Relaxed structures: Mn2CoPd

A uniaxial stress strained Mn2CoPd along [001]. Positive strain is tensile. Indices refer to the conventional cell of the ordered crystal (P4/mmm). The atoms and the rest of the lattice relaxed, so that the only stress is the imposed one.

Mn2CoPd (P4/mmm), -2% uniaxial strain along [001], spin-polarized, relaxed in PBEsol (VASP):
{"group": "P4/mmm", "cell": {"a": 2.946, "c": 5.883}, "sites": [["Co", "1b", 0, 0, 0.5], ["Mn", "2h", 0.5, 0.5, 0.2704], ["Pd", "1a", 0, 0, 0]]}

Mn2CoPd (P4/mmm), -1% uniaxial strain along [001], spin-polarized, relaxed in PBEsol (VASP):
{"group": "P4/mmm", "cell": {"a": 2.935, "c": 5.943}, "sites": [["Co", "1b", 0, 0, 0.5], ["Mn", "2h", 0.5, 0.5, 0.2711], ["Pd", "1a", 0, 0, 0]]}

Mn2CoPd (P4/mmm), +1% uniaxial strain along [001], spin-polarized, relaxed in PBEsol (VASP):
{"group": "P4/mmm", "cell": {"a": 2.913, "c": 6.063}, "sites": [["Co", "1b", 0, 0, 0.5], ["Mn", "2h", 0.5, 0.5, 0.2723], ["Pd", "1a", 0, 0, 0]]}

Mn2CoPd (P4/mmm), +2% uniaxial strain along [001], spin-polarized, relaxed in PBEsol (VASP):
{"group": "P4/mmm", "cell": {"a": 2.902, "c": 6.123}, "sites": [["Co", "1b", 0, 0, 0.5], ["Mn", "2h", 0.5, 0.5, 0.2728], ["Pd", "1a", 0, 0, 0]]}

Mn2CoPd (P4/mmm), +2% uniaxial strain along [001], other dimensions held, spin-polarized, relaxed in PBEsol (VASP):
{"group": "P4/mmm", "cell": {"a": 2.924, "c": 6.123}, "sites": [["Co", "1b", 0, 0, 0.5], ["Mn", "2h", 0.5, 0.5, 0.2727], ["Pd", "1a", 0, 0, 0]]}
